Relaxed structures: CuAlO2

Films of CuAlO2 with (11-20) faces were cut to different thicknesses. Each has the bulk's composition, and bare surfaces. The in-plane lattice was held at the bulk's, and all atoms relaxed.

The (11-20) surface of CuAlO2 (P63/mmc), 4.3 Å film, relaxed in PBEsol (Quantum ESPRESSO):
24
Lattice="11.2859 0 0 0 4.9361 0 0 0 15.8506" pbc="T T F"
O 6.603 1.006 6.465
O 10.325 1.006 6.465
O 0.96 3.93 6.465
O 4.682 3.93 6.465
Cu 8.464 1.023 6.555
Al 0 2.468 6.648
Al 5.643 2.468 6.648
Cu 2.821 3.913 6.555
Al 0 0 7.925
Al 5.643 0 7.925
O 1 1.556 7.925
Cu 2.821 1.585 7.925
O 4.643 1.556 7.925
O 6.643 3.381 7.925
Cu 8.464 3.351 7.925
O 10.286 3.381 7.925
Al 0 2.468 9.203
Al 5.643 2.468 9.203
Cu 8.464 1.023 9.296
Cu 2.821 3.913 9.296
O 6.603 1.006 9.386
O 10.325 1.006 9.386
O 0.96 3.93 9.386
O 4.682 3.93 9.386

The (11-20) surface of CuAlO2 (P63/mmc), 5.7 Å film, relaxed in PBEsol (Quantum ESPRESSO):
32
Lattice="11.2859 0 0 0 4.9361 0 0 0 17.2759" pbc="T T F"
O 6.6 1.025 6.426
O 10.329 1.025 6.426
O 0.957 3.911 6.426
O 4.686 3.911 6.426
Cu 8.464 1.042 6.53
Cu 2.821 3.894 6.53
Al 0 2.468 6.772
Al 5.643 2.468 6.772
Al 0 0 7.694
Al 5.643 0 7.694
O 0.988 1.553 7.972
Cu 2.821 1.571 8.028
O 4.654 1.553 7.972
O 6.631 3.383 7.972
Cu 8.464 3.365 8.028
O 10.297 3.383 7.972
Cu 8.464 0.897 9.248
Cu 2.821 4.039 9.248
O 6.631 0.915 9.304
O 10.297 0.915 9.304
O 0.988 4.021 9.304
O 4.654 4.021 9.304
Al 0 2.468 9.582
Al 5.643 2.468 9.582
Al 0 0 10.504
Al 5.643 0 10.504
Cu 2.821 1.426 10.746
Cu 8.464 3.51 10.746
O 0.957 1.443 10.85
O 4.686 1.443 10.85
O 6.6 3.493 10.85
O 10.329 3.493 10.85

The (11-20) surface of CuAlO2 (P63/mmc), 7.1 Å film, relaxed in PBEsol (Quantum ESPRESSO):
40
Lattice="11.2859 0 0 0 4.9361 0 0 0 18.7012" pbc="T T F"
O 6.603 1.003 6.454
O 10.326 1.003 6.454
O 0.96 3.933 6.454
O 4.683 3.933 6.454
Cu 8.464 1.02 6.555
Cu 2.821 3.917 6.555
Al 0 2.468 6.692
Al 5.643 2.468 6.692
Al 0 0 7.821
Al 5.643 0 7.821
O 0.988 1.591 7.942
O 4.655 1.591 7.942
O 6.631 3.345 7.942
O 10.298 3.345 7.942
Cu 2.821 1.615 7.998
Cu 8.464 3.321 7.998
O 6.599 0.842 9.351
O 10.33 0.842 9.351
Cu 8.464 0.852 9.351
Al 0 2.468 9.351
Al 5.643 2.468 9.351
O 0.956 4.094 9.351
Cu 2.821 4.084 9.351
O 4.687 4.094 9.351
Cu 2.821 1.615 10.703
Cu 8.464 3.321 10.703
O 0.988 1.591 10.759
O 4.655 1.591 10.759
O 6.631 3.345 10.759
O 10.298 3.345 10.759
Al 0 0 10.881
Al 5.643 0 10.881
Al 0 2.468 12.009
Al 5.643 2.468 12.009
Cu 8.464 1.02 12.146
Cu 2.821 3.917 12.146
O 6.603 1.003 12.247
O 10.326 1.003 12.247
O 0.96 3.933 12.247
O 4.683 3.933 12.247
